Computed properties of Ga5P2AsSb2 (Cm)

The starting structure is that of GaSb (F-43m), with 2/5 of the Sb replaced by P and 1/5 of the Sb replaced by As in one ordered arrangement.

Method
VASP relaxed the cell in PBEsol, with PBE PAW potentials (P, Ga_d, As, Sb), a 450 eV cutoff, Gaussian smearing of 0.02 eV. That geometry also served for the hybrid HSE06@PBE (GPAW). A copy was also relaxed with the machine-learned potential SevenNet-0.

Computing times, on virtual CPUs of a shared server
Method | k-points | One run
PBEsol (VASP) | 6×6×6 | not given
HSE06@PBE (GPAW) | 4×4×4 | 12 min on 6 CPUs
SevenNet-0 | n/a | under 1 s on 1 CPU
One run is the wall time to compute the 10-atom cell from scratch, at fixed geometry with those k-points, plus any analysis of its bands, orbitals and charges, which differs between methods.

The formation energy's elemental references include orthorhombic P.

Structure
The crystal is monoclinic (Cm). Its primitive cell in JSON:
{"lattice_angstrom": [[0.0, -4.0696, 0.0], [3.32, 2.0348, 5.8562], [-6.6226, -2.0348, 5.8561]], "species": ["P", "P", "Ga", "Ga", "Ga", "Ga", "Ga", "As", "Sb", "Sb"], "fractional": [[0.4441, 0.0409, 0.1526], [0.8541, 0.6554, 0.9472], [0.9744, 0.9733, 0.0245], [0.6094, 0.3893, 0.1705], [0.2106, 0.8198, 0.3986], [0.7977, 0.1938, 0.5984], [0.4082, 0.6234, 0.8071], [0.6508, 0.8518, 0.5502], [0.0593, 0.4542, 0.3355], [0.2414, 0.2482, 0.7654]]}

Properties
Method | Band gap (eV) | Formation energy (eV/atom) | Volume per atom (Å³) | Bulk modulus (GPa)
PBEsol | 0.33 | −0.231 | 23.70 | n/a
HSE06@PBE | 1.09 | n/a | n/a | n/a
SevenNet-0 | n/a | −0.264 | 24.48 | 54

In PBEsol the gap is direct; the valence edge is mainly Sb p and Ga p.

Stability
At 0 K, SevenNet-0 finds no imaginary vibration in a supercell of 80 atoms.